Relaxed structures: BaVO2S

In BaVO2S, the spins of the V atoms were started parallel, alternating in sign from one plane of V to the next, or absent. Indices refer to the conventional cell of the ordered crystal (Pmm2). The atoms, the lattice and the sizes of the moments relaxed in each state.

BaVO2S (Pmm2), spins ferromagnetic, unstable to distortion according to a learned potential, relaxed in PBEsol (VASP):
{"group": "Pmm2", "cell": {"a": 3.724, "b": 4.488, "c": 5.07}, "sites": [["Ba", "1d", 0.5, 0.5, 0.5425], ["O", "1a", 0, 0, 0.505], ["O", "1c", 0.5, 0, 0.1191], ["S", "1b", 0, 0.5, 0.0313], ["V", "1a", 0, 0, 0.162]]}

BaVO2S (Pmm2), spins alternating (001) planes, relaxed in PBEsol (VASP):
{"group": "Pmm2", "cell": {"a": 3.73, "b": 4.477, "c": 5.075}, "sites": [["Ba", "1d", 0.5, 0.5, 0.5409], ["O", "1a", 0, 0, 0.5051], ["O", "1c", 0.5, 0, 0.1223], ["S", "1b", 0, 0.5, 0.0293], ["V", "1a", 0, 0, 0.1625]]}

BaVO2S (Pmm2), spins alternating (010) planes, relaxed in PBEsol (VASP):
{"group": "Pmm2", "cell": {"a": 3.592, "b": 9.338, "c": 4.953}, "sites": [["Ba", "2h", 0.5, 0.2497, 0.3996], ["O", "1a", 0, 0, 0.5078], ["O", "1b", 0, 0.5, 0.5075], ["O", "1c", 0.5, 0, 0.9693], ["O", "1d", 0.5, 0.5, 0.9684], ["S", "2g", 0, 0.25, 0.9073], ["V", "1a", 0, 0, 0.8569], ["V", "1b", 0, 0.5, 0.8563]]}

BaVO2S (Pmm2), spins alternating (100) planes, relaxed in PBEsol (VASP):
{"group": "Pmm2", "cell": {"a": 3.578, "b": 4.644, "c": 4.97}, "sites": [["Ba", "1d", 0.5, 0.5, 0.6064], ["O", "1a", 0, 0, 0.4904], ["O", "1c", 0.5, 0, 0.0226], ["S", "1b", 0, 0.5, 0.0986], ["V", "1a", 0, 0, 0.1419]]}

BaVO2S (Pmm2), no spin, relaxed in PBEsol (VASP):
{"group": "Pmm2", "cell": {"a": 3.737, "b": 4.49, "c": 5.015}, "sites": [["Ba", "1d", 0.5, 0.5, 0.5426], ["O", "1a", 0, 0, 0.505], ["O", "1c", 0.5, 0, 0.1189], ["S", "1b", 0, 0.5, 0.0331], ["V", "1a", 0, 0, 0.1604]]}
